Relaxed structures: Sr4AuZn3

In Sr4AuZn3, one Au atom in 4 was replaced by Ni, Pd or Pt. All runs used one cell of 32 atoms, in which the atoms and the lattice relaxed.

Sr4AuZn3 (Pmm2), relaxed in HSE06:
{"group": "Pmm2", "cell": {"a": 4.615, "b": 4.636, "c": 11.996}, "sites": [["Au", "1a", 0, 0, 0.7085], ["Sr", "1a", 0, 0, 0.9988], ["Sr", "1b", 0, 0.5, 0.2913], ["Sr", "1c", 0.5, 0, 0.5097], ["Sr", "1d", 0.5, 0.5, 0.7894], ["Zn", "1b", 0, 0.5, 0.5909], ["Zn", "1c", 0.5, 0, 0.2023], ["Zn", "1d", 0.5, 0.5, 0.09]]}

Sr4AuZn3 (Pmm2), relaxed in HSE03:
{"group": "Pmm2", "cell": {"a": 4.616, "b": 4.632, "c": 11.998}, "sites": [["Au", "1b", 0, 0.5, 0.7089], ["Sr", "1a", 0, 0, 0.2913], ["Sr", "1b", 0, 0.5, 0.9989], ["Sr", "1c", 0.5, 0, 0.7893], ["Sr", "1d", 0.5, 0.5, 0.5098], ["Zn", "1a", 0, 0, 0.5904], ["Zn", "1c", 0.5, 0, 0.0895], ["Zn", "1d", 0.5, 0.5, 0.2029]]}

Ni substituting for Au in Sr4AuZn3 (Pmm2), 1 in 4, relaxed in r2SCAN:
{"group": "Fmm2", "cell": {"a": 9.076, "b": 18.389, "c": 23.487}, "sites": [["Au", "4a", 0, 0, 0.1452], ["Au", "8c", 0, 0.2488, 0.1449], ["Ni", "4a", 0, 0, 0.6559], ["Sr", "4a", 0, 0, 0.0006], ["Sr", "4a", 0, 0, 0.4997], ["Sr", "8b", 0.25, 0.25, 0.354], ["Sr", "8c", 0, 0.1232, 0.2445], ["Sr", "8c", 0, 0.1242, 0.7446], ["Sr", "8c", 0, 0.2492, 0.0004], ["Sr", "8d", 0.2491, 0, 0.8547], ["Sr", "16e", 0.2452, 0.1235, 0.6054], ["Zn", "8b", 0.25, 0.25, 0.2044], ["Zn", "8c", 0, 0.1251, 0.3994], ["Zn", "8c", 0, 0.1251, 0.8998], ["Zn", "8d", 0.2378, 0, 0.7026], ["Zn", "16e", 0.2495, 0.125, 0.4541]]}

Ni substituting for Au in Sr4AuZn3 (Pmm2), 1 in 4, relaxed in PBEsol:
{"group": "Fmm2", "cell": {"a": 8.944, "b": 18.049, "c": 23.279}, "sites": [["Au", "4a", 0, 0, 0.1449], ["Au", "8c", 0, 0.2487, 0.1444], ["Ni", "4a", 0, 0, 0.6545], ["Sr", "4a", 0, 0, 0.0008], ["Sr", "4a", 0, 0, 0.5003], ["Sr", "8b", 0.25, 0.25, 0.3537], ["Sr", "8c", 0, 0.1233, 0.2447], ["Sr", "8c", 0, 0.1239, 0.7445], ["Sr", "8c", 0, 0.2491, 0.0006], ["Sr", "8d", 0.2492, 0, 0.8543], ["Sr", "16e", 0.2446, 0.1233, 0.6054], ["Zn", "8b", 0.25, 0.25, 0.2053], ["Zn", "8c", 0, 0.125, 0.3984], ["Zn", "8c", 0, 0.1251, 0.8988], ["Zn", "8d", 0.2389, 0, 0.7034], ["Zn", "16e", 0.2494, 0.1249, 0.4548]]}

Ni substituting for Au in Sr4AuZn3 (Pmm2), 1 in 4, relaxed in HSE06:
{"group": "Fmm2", "cell": {"a": 9.217, "b": 18.361, "c": 24.069}, "sites": [["Au", "4a", 0, 0, 0.1453], ["Au", "8c", 0, 0.2488, 0.1451], ["Ni", "4a", 0, 0, 0.6567], ["Sr", "4a", 0, 0, 0.0011], ["Sr", "4a", 0, 0, 0.4996], ["Sr", "8b", 0.25, 0.25, 0.3535], ["Sr", "8c", 0, 0.1232, 0.2441], ["Sr", "8c", 0, 0.1237, 0.7438], ["Sr", "8c", 0, 0.2491, 0.001], ["Sr", "8d", 0.2491, 0, 0.8544], ["Sr", "16e", 0.2447, 0.1235, 0.6057], ["Zn", "8b", 0.25, 0.25, 0.2042], ["Zn", "8c", 0, 0.1252, 0.3984], ["Zn", "8c", 0, 0.1254, 0.8991], ["Zn", "8d", 0.2385, 0, 0.7026], ["Zn", "16e", 0.2494, 0.1251, 0.455]]}

Ni substituting for Au in Sr4AuZn3 (Pmm2), 1 in 4, relaxed in HSE03:
{"group": "Fmm2", "cell": {"a": 9.212, "b": 18.363, "c": 24.067}, "sites": [["Au", "4a", 0, 0, 0.1451], ["Au", "8c", 0, 0.2488, 0.1449], ["Ni", "4a", 0, 0, 0.6566], ["Sr", "4a", 0, 0, 0.0011], ["Sr", "4a", 0, 0, 0.4997], ["Sr", "8b", 0.25, 0.25, 0.3535], ["Sr", "8c", 0, 0.1231, 0.244], ["Sr", "8c", 0, 0.1237, 0.7438], ["Sr", "8c", 0, 0.2492, 0.0009], ["Sr", "8d", 0.2491, 0, 0.8544], ["Sr", "16e", 0.2447, 0.1235, 0.6058], ["Zn", "8b", 0.25, 0.25, 0.2045], ["Zn", "8c", 0, 0.1252, 0.3981], ["Zn", "8c", 0, 0.1253, 0.8988], ["Zn", "8d", 0.2384, 0, 0.7028], ["Zn", "16e", 0.2494, 0.1251, 0.4553]]}

Pd substituting for Au in Sr4AuZn3 (Pmm2), 1 in 4, relaxed in r2SCAN:
{"group": "Fmm2", "cell": {"a": 9.112, "b": 18.364, "c": 23.5}, "sites": [["Au", "4a", 0, 0, 0.8551], ["Au", "8c", 0, 0.2491, 0.8548], ["Pd", "4a", 0, 0, 0.3513], ["Sr", "4a", 0, 0, 0.4994], ["Sr", "4a", 0, 0, 0.9993], ["Sr", "8b", 0.25, 0.25, 0.1459], ["Sr", "8c", 0, 0.1239, 0.7549], ["Sr", "8c", 0, 0.1239, 0.2554], ["Sr", "8c", 0, 0.2492, 0.9998], ["Sr", "8d", 0.2496, 0, 0.1449], ["Sr", "16e", 0.2465, 0.1243, 0.3947], ["Zn", "8b", 0.25, 0.25, 0.2951], ["Zn", "8c", 0, 0.1251, 0.6002], ["Zn", "8c", 0, 0.1251, 0.1002], ["Zn", "8d", 0.2453, 0, 0.2963], ["Zn", "16e", 0.2497, 0.1252, 0.5457]]}

Pd substituting for Au in Sr4AuZn3 (Pmm2), 1 in 4, relaxed in PBEsol:
{"group": "Fmm2", "cell": {"a": 8.979, "b": 18.036, "c": 23.296}, "sites": [["Au", "4a", 0, 0, 0.1447], ["Au", "8c", 0, 0.249, 0.1448], ["Pd", "4a", 0, 0, 0.648], ["Sr", "4a", 0, 0, 0.0008], ["Sr", "4a", 0, 0, 0.5009], ["Sr", "8b", 0.25, 0.25, 0.3538], ["Sr", "8c", 0, 0.1238, 0.7446], ["Sr", "8c", 0, 0.124, 0.2453], ["Sr", "8c", 0, 0.2492, 0.0005], ["Sr", "8d", 0.2496, 0, 0.8546], ["Sr", "16e", 0.2461, 0.1241, 0.6053], ["Zn", "8b", 0.25, 0.25, 0.2057], ["Zn", "8c", 0, 0.125, 0.8988], ["Zn", "8c", 0, 0.125, 0.3988], ["Zn", "8d", 0.2454, 0, 0.7046], ["Zn", "16e", 0.2496, 0.1251, 0.4548]]}

Pd substituting for Au in Sr4AuZn3 (Pmm2), 1 in 4, relaxed in HSE06:
{"group": "Fmm2", "cell": {"a": 9.25, "b": 18.373, "c": 24.045}, "sites": [["Au", "4a", 0, 0, 0.8547], ["Au", "8c", 0, 0.249, 0.8546], ["Pd", "4a", 0, 0, 0.3508], ["Sr", "4a", 0, 0, 0.4991], ["Sr", "4a", 0, 0, 0.9989], ["Sr", "8b", 0.25, 0.25, 0.1463], ["Sr", "8c", 0, 0.1237, 0.2561], ["Sr", "8c", 0, 0.124, 0.7554], ["Sr", "8c", 0, 0.2491, 0.9992], ["Sr", "8d", 0.2496, 0, 0.1454], ["Sr", "16e", 0.246, 0.1242, 0.3944], ["Zn", "8b", 0.25, 0.25, 0.2953], ["Zn", "8c", 0, 0.1251, 0.6011], ["Zn", "8c", 0, 0.1252, 0.1011], ["Zn", "8d", 0.2452, 0, 0.2965], ["Zn", "16e", 0.2496, 0.1252, 0.5449]]}

Pd substituting for Au in Sr4AuZn3 (Pmm2), 1 in 4, relaxed in HSE03:
{"group": "Fmm2", "cell": {"a": 9.245, "b": 18.372, "c": 24.046}, "sites": [["Au", "4a", 0, 0, 0.1451], ["Au", "8c", 0, 0.249, 0.1452], ["Pd", "4a", 0, 0, 0.6491], ["Sr", "4a", 0, 0, 0.0011], ["Sr", "4a", 0, 0, 0.5009], ["Sr", "8b", 0.25, 0.25, 0.3537], ["Sr", "8c", 0, 0.1237, 0.744], ["Sr", "8c", 0, 0.124, 0.2446], ["Sr", "8c", 0, 0.2492, 0.0008], ["Sr", "8d", 0.2496, 0, 0.8546], ["Sr", "16e", 0.246, 0.1242, 0.6057], ["Zn", "8b", 0.25, 0.25, 0.2049], ["Zn", "8c", 0, 0.1251, 0.3986], ["Zn", "8c", 0, 0.1252, 0.8986], ["Zn", "8d", 0.245, 0, 0.7037], ["Zn", "16e", 0.2496, 0.1252, 0.4554]]}

Pt substituting for Au in Sr4AuZn3 (Pmm2), 1 in 4, relaxed in r2SCAN:
{"group": "Fmm2", "cell": {"a": 9.098, "b": 18.36, "c": 23.454}, "sites": [["Au", "4a", 0, 0, 0.1449], ["Au", "8c", 0, 0.2484, 0.145], ["Pt", "4a", 0, 0, 0.6482], ["Sr", "4a", 0, 0, 0.0007], ["Sr", "4a", 0, 0, 0.5023], ["Sr", "8b", 0.25, 0.25, 0.354], ["Sr", "8c", 0, 0.1233, 0.744], ["Sr", "8c", 0, 0.1236, 0.2449], ["Sr", "8c", 0, 0.2484, 0.0006], ["Sr", "8d", 0.2499, 0, 0.3552], ["Sr", "16e", 0.2433, 0.123, 0.6054], ["Zn", "8b", 0.25, 0.25, 0.2044], ["Zn", "8c", 0, 0.1248, 0.8995], ["Zn", "8c", 0, 0.1251, 0.4002], ["Zn", "8d", 0.2445, 0, 0.7036], ["Zn", "16e", 0.2494, 0.1251, 0.4543]]}

Pt substituting for Au in Sr4AuZn3 (Pmm2), 1 in 4, relaxed in PBEsol:
{"group": "Fmm2", "cell": {"a": 8.969, "b": 18.03, "c": 23.262}, "sites": [["Au", "4a", 0, 0, 0.1447], ["Au", "8c", 0, 0.2482, 0.1446], ["Pt", "4a", 0, 0, 0.6476], ["Sr", "4a", 0, 0, 0.0009], ["Sr", "4a", 0, 0, 0.5024], ["Sr", "8b", 0.25, 0.25, 0.3538], ["Sr", "8c", 0, 0.1234, 0.7441], ["Sr", "8c", 0, 0.1238, 0.2451], ["Sr", "8c", 0, 0.2484, 0.0007], ["Sr", "8d", 0.2499, 0, 0.3546], ["Sr", "16e", 0.2432, 0.1228, 0.6054], ["Zn", "8b", 0.25, 0.25, 0.2052], ["Zn", "8c", 0, 0.1248, 0.8986], ["Zn", "8c", 0, 0.1251, 0.3991], ["Zn", "8d", 0.2452, 0, 0.7048], ["Zn", "16e", 0.2493, 0.125, 0.4549]]}

Pt substituting for Au in Sr4AuZn3 (Pmm2), 1 in 4, relaxed in HSE06:
{"group": "Fmm2", "cell": {"a": 9.235, "b": 18.353, "c": 23.999}, "sites": [["Au", "4a", 0, 0, 0.1452], ["Au", "8c", 0, 0.2481, 0.1452], ["Pt", "4a", 0, 0, 0.6491], ["Sr", "4a", 0, 0, 0.0013], ["Sr", "4a", 0, 0, 0.5028], ["Sr", "8b", 0.25, 0.25, 0.3536], ["Sr", "8c", 0, 0.1232, 0.7433], ["Sr", "8c", 0, 0.1235, 0.2444], ["Sr", "8c", 0, 0.2482, 0.0012], ["Sr", "8d", 0.25, 0, 0.3547], ["Sr", "16e", 0.2422, 0.1226, 0.6057], ["Zn", "8b", 0.25, 0.25, 0.2041], ["Zn", "8c", 0, 0.1249, 0.8987], ["Zn", "8c", 0, 0.1251, 0.3993], ["Zn", "8d", 0.2437, 0, 0.7034], ["Zn", "16e", 0.2491, 0.1251, 0.4552]]}

Pt substituting for Au in Sr4AuZn3 (Pmm2), 1 in 4, relaxed in HSE03:
{"group": "Fmm2", "cell": {"a": 9.23, "b": 18.355, "c": 23.998}, "sites": [["Au", "4a", 0, 0, 0.145], ["Au", "8c", 0, 0.2481, 0.145], ["Pt", "4a", 0, 0, 0.6489], ["Sr", "4a", 0, 0, 0.0012], ["Sr", "4a", 0, 0, 0.5028], ["Sr", "8b", 0.25, 0.25, 0.3536], ["Sr", "8c", 0, 0.1232, 0.7433], ["Sr", "8c", 0, 0.1235, 0.2444], ["Sr", "8c", 0, 0.2482, 0.0012], ["Sr", "8d", 0.25, 0, 0.3546], ["Sr", "16e", 0.2422, 0.1226, 0.6058], ["Zn", "8b", 0.25, 0.25, 0.2044], ["Zn", "8c", 0, 0.1249, 0.8984], ["Zn", "8c", 0, 0.1251, 0.399], ["Zn", "8d", 0.2437, 0, 0.7036], ["Zn", "16e", 0.2491, 0.125, 0.4555]]}
